Tetragonal Zr2TaRh from first principles

The starting structure is a calculated one from the Alexandria database (agm003184392).

Structure relaxed by r2SCAN in our DFT code. Also run on that structure: the hybrid HSE06 (our DFT code). Relaxed separately: PBEsol (our DFT code) and the machine-learned potential PET-OMAD-S.

Computing times, on virtual CPUs of a shared AMD EPYC server
Method | k-points | One run
r2SCAN (our DFT code) | 11×11×5 | 26 s on 1 CPU
r2SCAN (VASP) | 11×11×5 | not given
PBEsol (our DFT code) | 11×11×5 | 17 s on 1 CPU
r2SCAN+rVV10 (our DFT code) | 11×11×5 | 15 s on 1 CPU
HSE06 (our DFT code) | 10×10×5 | 90 s on 4 CPUs
PET-OMAD-S | n/a | under 1 s on 1 CPU
PBEsol+DMFT (w2dynamics) | 10×10×6 | not given
One run is the wall time to compute the 4-atom cell from scratch, at fixed geometry with those k-points, plus any analysis of its bands, orbitals and charges, which differs between methods. DMFT's k-points and times are for primitive cells, which can have fewer atoms, and one run covers its bands and all the iterations of its loop.

The Fermi velocity is from interpolated bands, which at times puts it 10 to 20% too low. HSE06 tends to make a metal's bands too wide and its moments too large, so a GGA is often nearer to measurement. The density of states is a broadened average over interpolated bands, and can be 20% or more from the value at the Fermi level itself.

Property | r2SCAN | HSE06 | PBEsol | PET-OMAD-S
Formation energy (eV/atom) | −0.394 | n/a | −0.371 | −0.358
Volume per atom (Å³) | 18.94 | n/a | 18.39 | 18.36
Bulk modulus (GPa) | n/a | n/a | 161 | 142
Density of states at E_F (states/eV per atom) | 0.78 | 0.60 | 0.89 | n/a
Highest phonon at Γ (cm⁻¹) | n/a | n/a | 213 | 205
Mean Fermi velocity (10⁵ m/s) | 3.9 | 4.9 | 3.7 | n/a

It has no band gap in r2SCAN, and the states at the Fermi level are mainly Zr d and Ta d. It has none in HSE06 either. Dynamical mean-field theory (PBEsol+DMFT in w2dynamics; U = 4.5 eV and J = 0.67 eV on Rh d) describes the paramagnet at 600 K. Such results depend on U and J. The paramagnet is a Fermi liquid. It has a mass enhancement of 1.0 and no large unscreened d moment.

At 0 K, PBEsol finds no imaginary vibration at the zone centre.

The crystal is tetragonal, P4/mmm (No. 123), with a = 3.296 Å, c = 6.976 Å. Its sites are Zr 2g (0, 0, 0.265); Rh 1d (1/2, 1/2, 1/2); Ta 1c (1/2, 1/2, 0).